TiNbAl4 (Amm2)

TiNbAl4 was derived from TiWAl4 (Amm2; itself made from TiAl2 by substitution) by replacing W by Nb.

PBE: plane-wave DFT (VASP), gave the structure
PET-MAD-S 1.6: machine-learned potential, relaxed for itself
r2SCAN: meta-GGA DFT (our DFT code), relaxed for itself
LDA: plane-wave DFT (our DFT code), relaxed for itself

Computing times, on virtual CPUs of a shared Intel Xeon (Granite Rapids) server
Method | k-points | One run
PBE (VASP) | 9×10×10 | not given
LDA (our DFT code) | 9×10×10 | 31 s on 1 CPU
r2SCAN (our DFT code) | 9×10×10 | 1.9 min on 1 CPU
PET-MAD-S 1.6 | n/a | under 1 s on 1 CPU
One run is the wall time to compute the 6-atom cell from scratch, at fixed geometry with those k-points, plus any analysis of its bands, orbitals and charges, which differs between methods.

The density of states is a broadened average over interpolated bands, and can be 20% or more from the value at the Fermi level itself.

The crystal is orthorhombic (Amm2). Its primitive cell in POSCAR format:
TiNbAl4
1.0
3.9823 0 0
0 1.9669 6.1584
0 -1.9669 6.1584
Al Ti Nb
4 1 1
Direct
0 0.4985 0.4985
0.5 0.9978 0.9978
0.5 0.3282 0.3282
0.5 0.6758 0.6758
0 0.8464 0.8464
0 0.1532 0.1532

Method | Formation energy (eV/atom) | Volume per atom (Å³) | Bulk modulus (GPa) | Density of states at E_F (states/eV per atom)
PBE | −0.397 | 16.08 | n/a | 0.43
PET-MAD-S 1.6 | −0.445 | 15.79 | 114 | n/a
r2SCAN | −0.446 | 15.86 | n/a | 0.38
LDA | −0.411 | 15.31 | n/a | 0.41

It has no band gap in PBE, and the states at the Fermi level are mainly Ti d and Nb d.

At 0 K, PET-MAD-S 1.6 finds no imaginary vibration in a supercell of 48 atoms.